Relaxed structures: GeSi2N4

The amount of C in GeSi2N4 was varied, by putting it in place of one N atom (next to 1 Ge and 3 Si) in cells of 28 and 14 atoms. In each cell the atoms and the lattice relaxed.

C substituting for N (next to 1 Ge and 3 Si) in GeSi2N4 (Imma), 6.25% C, spin-polarized, relaxed in PBEsol (VASP):
28
Lattice="0 5.5816 0 5.6472 0 -0.0192 0.0271 0 -7.945" pbc="T T T"
N 4.178 1.395 -7.95
C 1.502 4.186 -7.944
Si 5.635 4.186 -6.918
N 2.84 0.035 -6.059
N 2.84 2.756 -6.059
Ge 1.421 1.395 -5.97
Ge 4.25 1.395 -5.954
N 5.648 0.042 -5.862
N 5.648 2.749 -5.862
Si 2.836 4.186 -4.99
Si 5.66 0.004 -3.988
N 1.336 1.395 -3.983
N 4.338 1.395 -3.985
Si 5.66 2.787 -3.988
N 1.332 4.186 -3.969
N 4.342 4.186 -3.987
Si 2.841 1.395 -2.98
N 5.651 2.814 -2.111
N 5.651 5.558 -2.111
Ge 1.432 4.186 -1.983
Ge 4.25 4.186 -2.011
N 2.854 2.813 -1.921
N 2.854 5.559 -1.921
Si 5.649 1.395 -1.044
N 1.492 1.395 -0.01
Si 2.859 2.793 -0.026
N 4.146 4.186 -0.019
Si 2.859 5.58 -0.026

C substituting for N (next to 1 Ge and 3 Si) in GeSi2N4 (Imma), 12.5% C, relaxed in PBEsol (VASP):
14
Lattice="0 5.6123 0 2.7973 -2.8061 3.9358 2.8839 2.8061 -3.9971" pbc="T T T"
Si 2.838 7.015 -2.972
Ge 1.466 4.209 -2
N 2.864 2.84 -1.925
N 2.864 5.578 -1.925
Si 2.852 2.809 -0.052
N 4.16 4.209 -0.052
Si 2.852 5.61 -0.052
N 1.524 1.403 -0.019
N 4.17 1.403 -0.035
C 1.495 4.209 0.014
N 2.815 0.026 1.864
N 2.815 2.78 1.864
Ge 1.401 1.403 1.962
Si 2.812 -1.403 2.931
